Zr3NbAg2 (P4/mmm)

This crystal was derived from Zr3NbPd2 (P4/mmm) by replacing Pd by Ag.

How was it computed?
The geometry is from PBEsol (our DFT code, 420 eV cutoff) under symmetry constraints. Values from the machine-learned potential MACE-MPA-0 follow a separate relaxation.

Computing times, on virtual CPUs of a shared AMD EPYC server
Method | k-points | One run
PBEsol (our DFT code) | 11×11×4 | 29 s on 1 CPU
r2SCAN (our DFT code) | 11×11×4 | 44 s on 1 CPU
r2SCAN-L (VASP) | 11×11×4 | not given
MACE-MPA-0 | n/a | under 1 s on 1 CPU
One run is the wall time to compute the 6-atom cell from scratch, at fixed geometry with those k-points, plus any analysis of its bands, orbitals and charges, which differs between methods.

PBEsol: This metal's shear constants change too much with the k-mesh or smearing to give. The plasma energy is the unscreened one, from the bands' slopes on the Fermi surface, which was sampled on a fine grid of its own, and not on the k-mesh. It is not the plasmon's energy, which is shifted by transitions between bands. Among metals that have been measured, Drude fits to optical data mostly come within 10% of such values for simple and noble metals. They are up to about 40% lower for transition metals and their compounds, and lower still for strongly correlated ones. The mean over directions is a root mean square. The resistivity is only the part that phonons cause in a perfect, ordered crystal, by the Boltzmann equation with harmonic phonons and no thermal expansion. In tests, half of 74 compounds measured 1.1 to 2 times r2SCAN's value, or 1.2 to 2.1 times PBEsol's, in part from their defects. A quarter measured more, carbides often several times as much, and a few about a third less than was computed. With a mean free path under about 3 nm a real metal's resistivity begins to saturate. That is left out, and may be why PBEsol puts titanium's and vanadium's about 25% high. The mean over directions is the inverse of the mean conductivity, and is near a polycrystal's value.

Where are the atoms?
data_Zr3NbAg2
_symmetry_space_group_name_H-M 'P4/mmm'
_symmetry_Int_Tables_number 123
_cell_length_a 3.327
_cell_length_b 3.327
_cell_length_c 10.616
_cell_angle_alpha 90
_cell_angle_beta 90
_cell_angle_gamma 90
loop_
_atom_site_label
_atom_site_fract_x
_atom_site_fract_y
_atom_site_fract_z
Zr1 0 0 0
Zr2 0 0 0.3415
Nb1 0.5 0.5 0.5
Ag1 0.5 0.5 0.1736

What does the calculation predict?
Formation energy (eV/atom): PBEsol gives −0.032, MACE-MPA-0 gives −0.021
Volume per atom (Å³): PBEsol gives 19.58, MACE-MPA-0 gives 20.79
Resistivity from phonons at 300 K (mean over directions), in μΩ cm: PBEsol gives 49.1
Drude plasma energy (mean over directions), in eV: PBEsol gives 4.08

It has no band gap in PBEsol. The hybrid HSE06 in our DFT code has no result, as it relaxes the crystal to another structure.

What is known of its stability?
At 0 K, PBEsol finds no imaginary vibration in a supercell of 192 atoms.